Relaxed structures: Ag3AuIn4N4I4

A uniaxial stress strained Ag3AuIn4N4I4 along [010]. Positive strain is tensile. Indices refer to the conventional cell of the ordered crystal (C2). The atoms and the rest of the lattice relaxed, so that the only stress is the imposed one.

Ag3AuIn4N4I4 (C2), -1.2% uniaxial strain along [010], relaxed in PBE (VASP):
{"group": "C2", "cell": {"a": 7.794, "b": 12.838, "c": 7.997, "beta": 90.2}, "sites": [["Ag", "2b", 0, 0.6656, 0.5], ["Ag", "4c", 0.2489, 0.5824, 0.7437], ["Au", "2a", 0, 0.15, 0], ["I", "4c", 0.004, 0.3806, 0.7559], ["I", "4c", 0.007, 0.8718, 0.2587], ["In", "2a", 0, 0.7091, 0], ["In", "2b", 0, 0.2141, 0.5], ["In", "4c", 0.2435, 0.046, 0.7492], ["N", "4c", 0.2303, 0.1274, 0.5196], ["N", "4c", 0.2345, 0.6223, 0.0129]]}

Ag3AuIn4N4I4 (C2), +1.2% uniaxial strain along [010], relaxed in PBE (VASP):
{"group": "C2", "cell": {"a": 7.754, "b": 13.15, "c": 7.94, "beta": 90.2}, "sites": [["Ag", "2b", 0, 0.665, 0.5], ["Ag", "4c", 0.2482, 0.5837, 0.7437], ["Au", "2a", 0, 0.149, 0], ["I", "4c", 0.0043, 0.3809, 0.7542], ["I", "4c", 0.0055, 0.8719, 0.2574], ["In", "2a", 0, 0.7098, 0], ["In", "2b", 0, 0.2142, 0.5], ["In", "4c", 0.2443, 0.0446, 0.7491], ["N", "4c", 0.2298, 0.1274, 0.5204], ["N", "4c", 0.2336, 0.6225, 0.0137]]}

Ag3AuIn4N4I4 (C2), +2.4% uniaxial strain along [010], relaxed in PBE (VASP):
{"group": "C2", "cell": {"a": 7.734, "b": 13.306, "c": 7.915, "beta": 90.19}, "sites": [["Ag", "2b", 0, 0.6647, 0.5], ["Ag", "4c", 0.2478, 0.5843, 0.7438], ["Au", "2a", 0, 0.1486, 0], ["I", "4c", 0.0045, 0.8719, 0.2568], ["I", "4c", 0.0047, 0.3812, 0.7534], ["In", "2a", 0, 0.7101, 0], ["In", "2b", 0, 0.2142, 0.5], ["In", "4c", 0.2448, 0.044, 0.7491], ["N", "4c", 0.2296, 0.1274, 0.5208], ["N", "4c", 0.2331, 0.6225, 0.0141]]}

Ag3AuIn4N4I4 (C2), +2.4% uniaxial strain along [010], other dimensions held, relaxed in PBE (VASP):
{"group": "C2", "cell": {"a": 7.774, "b": 13.306, "c": 7.967, "beta": 90.2}, "sites": [["Ag", "2b", 0, 0.6642, 0.5], ["Ag", "4c", 0.2485, 0.5845, 0.7437], ["Au", "2a", 0, 0.1483, 0], ["I", "4c", 0.0037, 0.8715, 0.2562], ["I", "4c", 0.0044, 0.3818, 0.7523], ["In", "2a", 0, 0.7092, 0], ["In", "2b", 0, 0.2138, 0.5], ["In", "4c", 0.2443, 0.0448, 0.749], ["N", "4c", 0.2297, 0.1274, 0.5206], ["N", "4c", 0.2338, 0.6223, 0.0139]]}
